Ge2SnN4 (I-42d)

Ge2SnN4 was built from Ge2SiN4 (I-42d; itself made from Ge3N4 by substitution) by replacing Si by Sn.

Method
Structure relaxed by PBE in the program GPAW. Also run on that structure: the hybrid HSE06@PBE (GPAW) and GLLB-SC (GPAW). Relaxed separately: the machine-learned potential PET-MAD-S 1.6.

Computing times, on virtual CPUs of a shared server
Method | k-points | One run
PBE (GPAW) | 5×5×5 | 4.9 min on 2 CPUs
GLLB-SC (GPAW) | 5×5×5 | 3.3 min on 2 CPUs
HSE06@PBE (GPAW) | 3×3×3 | 2.6 min on 4 CPUs
PET-MAD-S 1.6 | n/a | under 1 s on 1 CPU
One run is the wall time to compute the 14-atom cell from scratch, at fixed geometry with those k-points, plus any analysis of its bands, orbitals and charges, which differs between methods.

Structure
The crystal is tetragonal (I-42d). Its primitive cell in fractional coordinates:
a, b, c = 6.154, 6.154, 6.154 Å; α, β, γ = 109.64°, 109.64°, 109.13°
N 0.6451 0.9327 0.7767
N 0.1316 0.3549 0.2876
N 0.594 0.3173 0.2124
N 0.156 0.8684 0.2233
N 0.0673 0.844 0.7124
N 0.6184 0.406 0.7233
N 0.6827 0.8951 0.2767
N 0.1049 0.3816 0.7876
Sn 0.25 0.75 0.5
Sn 0.5 0.5 0
Ge 0.375 0.2313 0.3563
Ge 0.875 0.0187 0.6437
Ge 0.9813 0.625 0.8563
Ge 0.7687 0.125 0.1437

Sn has 4 N at 2.05 Å; Ge has 4 N at 1.88 Å.

Stability
At 0 K, PET-MAD-S 1.6 finds no imaginary vibration at the zone centre. In PBE it is unstable against its elements.

Properties
Property | Method and value
Band gap (eV) | PBE gives 0.81, HSE06@PBE gives 2.02, GLLB-SC gives 1.94
Formation energy (eV/atom) | PBE gives 0.176, PET-MAD-S 1.6 gives −0.004
Volume per atom (Å³) | PBE gives 12.82, PET-MAD-S 1.6 gives 12.45
Bulk modulus (GPa) | PET-MAD-S 1.6 gives 170
Harmonic-mean electron mass (m_e) | PBE gives 0.132, GLLB-SC gives 0.163

In PBE the gap is indirect; the valence edge is mainly N p; the conduction edge is mainly N s, Ge s and Sn s.